Relaxed structures: Ti

In pure Ti, one Ti atom in 36 (site 1 of 2) was replaced by Sc, Hf or Ta. All runs used one cell of 36 atoms, in which the atoms and the lattice relaxed.

Ti (C2/m), relaxed in r2SCAN:
{"group": "C2/m", "cell": {"a": 5.071, "b": 2.926, "c": 7.218, "beta": 103.51}, "sites": [["Ti", "2a", 0, 0, 0], ["Ti", "4i", 0.2224, 0, 0.6685]]}

Ti (C2/m), relaxed in PBEsol:
{"group": "C2/m", "cell": {"a": 5.017, "b": 2.892, "c": 7.128, "beta": 103.56}, "sites": [["Ti", "2a", 0, 0, 0], ["Ti", "4i", 0.2216, 0, 0.6686]]}

Ti (C2/m), relaxed in HSE06:
{"group": "C2/m", "cell": {"a": 5.049, "b": 2.917, "c": 7.229, "beta": 103.4}, "sites": [["Ti", "2a", 0, 0, 0], ["Ti", "4i", 0.224, 0, 0.6708]]}

Sc substituting for Ti (site 1 of 2) in Ti (C2/m), 1 in 36, relaxed in r2SCAN:
{"group": "C2/m", "cell": {"a": 16.419, "b": 8.816, "c": 10.172, "beta": 121.05}, "sites": [["Sc", "2a", 0, 0, 0], ["Ti", "2c", 0, 0, 0.5], ["Ti", "4g", 0, 0.3378, 0], ["Ti", "4h", 0, 0.3362, 0.5], ["Ti", "4i", 0.0002, 0.5, 0.7502], ["Ti", "4i", 0.1661, 0, 0.4708], ["Ti", "4i", 0.1667, 0.5, 0.2213], ["Ti", "4i", 0.167, 0.5, 0.7233], ["Ti", "4i", 0.1692, 0, 0.9693], ["Ti", "8j", 0.0002, 0.1691, 0.2549], ["Ti", "8j", 0.1654, 0.1678, 0.7202], ["Ti", "8j", 0.1654, 0.3317, 0.9722], ["Ti", "8j", 0.1659, 0.3341, 0.4719], ["Ti", "8j", 0.1689, 0.1704, 0.2262]]}

Sc substituting for Ti (site 1 of 2) in Ti (C2/m), 1 in 36, relaxed in PBEsol:
{"group": "C2/m", "cell": {"a": 16.216, "b": 8.714, "c": 10.06, "beta": 121.11}, "sites": [["Sc", "2a", 0, 0, 0], ["Ti", "2c", 0, 0, 0.5], ["Ti", "4g", 0, 0.3377, 0], ["Ti", "4h", 0, 0.3361, 0.5], ["Ti", "4i", 0.0001, 0.5, 0.7502], ["Ti", "4i", 0.1661, 0, 0.4709], ["Ti", "4i", 0.1668, 0.5, 0.2215], ["Ti", "4i", 0.1669, 0.5, 0.7234], ["Ti", "4i", 0.169, 0, 0.9691], ["Ti", "8j", 0.0002, 0.169, 0.2548], ["Ti", "8j", 0.1654, 0.3317, 0.9723], ["Ti", "8j", 0.1655, 0.1678, 0.7204], ["Ti", "8j", 0.1659, 0.3341, 0.4721], ["Ti", "8j", 0.1687, 0.1706, 0.2263]]}

Sc substituting for Ti (site 1 of 2) in Ti (C2/m), 1 in 36, relaxed in HSE06:
{"group": "C2/m", "cell": {"a": 16.428, "b": 8.779, "c": 10.131, "beta": 120.87}, "sites": [["Sc", "2a", 0, 0, 0], ["Ti", "2c", 0, 0, 0.5], ["Ti", "4g", 0, 0.3376, 0], ["Ti", "4h", 0, 0.3364, 0.5], ["Ti", "4i", 0.0007, 0.5, 0.7506], ["Ti", "4i", 0.165, 0, 0.4701], ["Ti", "4i", 0.1654, 0.5, 0.2203], ["Ti", "4i", 0.1661, 0.5, 0.7225], ["Ti", "4i", 0.1681, 0, 0.9687], ["Ti", "8j", 0.0003, 0.1688, 0.2547], ["Ti", "8j", 0.1644, 0.1678, 0.7193], ["Ti", "8j", 0.1644, 0.3318, 0.9711], ["Ti", "8j", 0.1649, 0.3343, 0.471], ["Ti", "8j", 0.1683, 0.17, 0.2254]]}

Hf substituting for Ti (site 1 of 2) in Ti (C2/m), 1 in 36, relaxed in r2SCAN:
{"group": "C2/m", "cell": {"a": 16.42, "b": 8.805, "c": 10.173, "beta": 121.05}, "sites": [["Hf", "2a", 0, 0, 0], ["Ti", "2c", 0, 0, 0.5], ["Ti", "4g", 0, 0.337, 0], ["Ti", "4h", 0, 0.335, 0.5], ["Ti", "4i", 0.0003, 0.5, 0.2499], ["Ti", "4i", 0.1655, 0.5, 0.7223], ["Ti", "4i", 0.1657, 0, 0.4709], ["Ti", "4i", 0.1666, 0.5, 0.2216], ["Ti", "4i", 0.1681, 0, 0.9696], ["Ti", "8j", 0.0002, 0.1687, 0.2539], ["Ti", "8j", 0.1653, 0.3321, 0.972], ["Ti", "8j", 0.1654, 0.1674, 0.7208], ["Ti", "8j", 0.1659, 0.3339, 0.4722], ["Ti", "8j", 0.1678, 0.1696, 0.2249]]}

Hf substituting for Ti (site 1 of 2) in Ti (C2/m), 1 in 36, relaxed in PBEsol:
{"group": "C2/m", "cell": {"a": 16.227, "b": 8.699, "c": 10.07, "beta": 121.13}, "sites": [["Hf", "2a", 0, 0, 0], ["Ti", "2c", 0, 0, 0.5], ["Ti", "4g", 0, 0.337, 0], ["Ti", "4h", 0, 0.3351, 0.5], ["Ti", "4i", 0.0003, 0.5, 0.2499], ["Ti", "4i", 0.1655, 0.5, 0.723], ["Ti", "4i", 0.166, 0, 0.472], ["Ti", "4i", 0.1666, 0.5, 0.222], ["Ti", "4i", 0.1682, 0, 0.9701], ["Ti", "8j", 0.0003, 0.1686, 0.2544], ["Ti", "8j", 0.1653, 0.3319, 0.9725], ["Ti", "8j", 0.1655, 0.1675, 0.7215], ["Ti", "8j", 0.1658, 0.334, 0.4728], ["Ti", "8j", 0.168, 0.1696, 0.226]]}

Hf substituting for Ti (site 1 of 2) in Ti (C2/m), 1 in 36, relaxed in HSE06:
{"group": "C2/m", "cell": {"a": 16.436, "b": 8.773, "c": 10.135, "beta": 120.9}, "sites": [["Hf", "2a", 0, 0, 0], ["Ti", "2c", 0, 0, 0.5], ["Ti", "4g", 0, 0.3374, 0], ["Ti", "4h", 0, 0.3353, 0.5], ["Ti", "4i", 0.0001, 0.5, 0.2495], ["Ti", "4i", 0.1645, 0, 0.4697], ["Ti", "4i", 0.1646, 0.5, 0.7214], ["Ti", "4i", 0.1654, 0.5, 0.2207], ["Ti", "4i", 0.1668, 0, 0.9683], ["Ti", "8j", 0.0003, 0.1688, 0.2541], ["Ti", "8j", 0.1642, 0.3322, 0.971], ["Ti", "8j", 0.1643, 0.1674, 0.7196], ["Ti", "8j", 0.1648, 0.334, 0.4712], ["Ti", "8j", 0.1668, 0.1697, 0.224]]}

Ta substituting for Ti (site 1 of 2) in Ti (C2/m), 1 in 36, relaxed in r2SCAN:
{"group": "C2/m", "cell": {"a": 16.388, "b": 8.78, "c": 10.155, "beta": 121.05}, "sites": [["Ta", "2a", 0, 0, 0], ["Ti", "2c", 0, 0, 0.5], ["Ti", "4g", 0, 0.3353, 0], ["Ti", "4h", 0, 0.3327, 0.5], ["Ti", "4i", 0.0007, 0.5, 0.2499], ["Ti", "4i", 0.1654, 0, 0.4718], ["Ti", "4i", 0.1656, 0.5, 0.7222], ["Ti", "4i", 0.1659, 0.5, 0.2219], ["Ti", "4i", 0.1662, 0, 0.9722], ["Ti", "8j", 0, 0.1675, 0.7487], ["Ti", "8j", 0.1656, 0.3334, 0.9717], ["Ti", "8j", 0.1657, 0.1666, 0.7218], ["Ti", "8j", 0.1658, 0.1665, 0.2219], ["Ti", "8j", 0.1658, 0.3334, 0.4719]]}

Ta substituting for Ti (site 1 of 2) in Ti (C2/m), 1 in 36, relaxed in PBEsol:
{"group": "C2/m", "cell": {"a": 16.2, "b": 8.672, "c": 10.051, "beta": 121.12}, "sites": [["Ta", "2a", 0, 0, 0], ["Ti", "2c", 0, 0, 0.5], ["Ti", "4g", 0, 0.3353, 0], ["Ti", "4h", 0, 0.3329, 0.5], ["Ti", "4i", 0.0006, 0.5, 0.2501], ["Ti", "4i", 0.1654, 0.5, 0.7226], ["Ti", "4i", 0.1657, 0, 0.4728], ["Ti", "4i", 0.1659, 0.5, 0.2225], ["Ti", "4i", 0.1663, 0, 0.9728], ["Ti", "8j", 0.0001, 0.1675, 0.2516], ["Ti", "8j", 0.1655, 0.3334, 0.9722], ["Ti", "8j", 0.1657, 0.1667, 0.7226], ["Ti", "8j", 0.1658, 0.3334, 0.4726], ["Ti", "8j", 0.1661, 0.1666, 0.2229]]}

Ta substituting for Ti (site 1 of 2) in Ti (C2/m), 1 in 36, relaxed in HSE06:
{"group": "C2/m", "cell": {"a": 16.397, "b": 8.746, "c": 10.118, "beta": 120.94}, "sites": [["Ta", "2a", 0, 0, 0], ["Ti", "2c", 0, 0, 0.5], ["Ti", "4g", 0, 0.3364, 0], ["Ti", "4h", 0, 0.3326, 0.5], ["Ti", "4i", 0.0008, 0.5, 0.2497], ["Ti", "4i", 0.1639, 0, 0.4705], ["Ti", "4i", 0.1647, 0.5, 0.2209], ["Ti", "4i", 0.1647, 0.5, 0.7218], ["Ti", "4i", 0.1651, 0, 0.9705], ["Ti", "8j", 0, 0.1681, 0.748], ["Ti", "8j", 0.1643, 0.3334, 0.9708], ["Ti", "8j", 0.1645, 0.1666, 0.7204], ["Ti", "8j", 0.1645, 0.1669, 0.221], ["Ti", "8j", 0.1645, 0.3336, 0.4708]]}
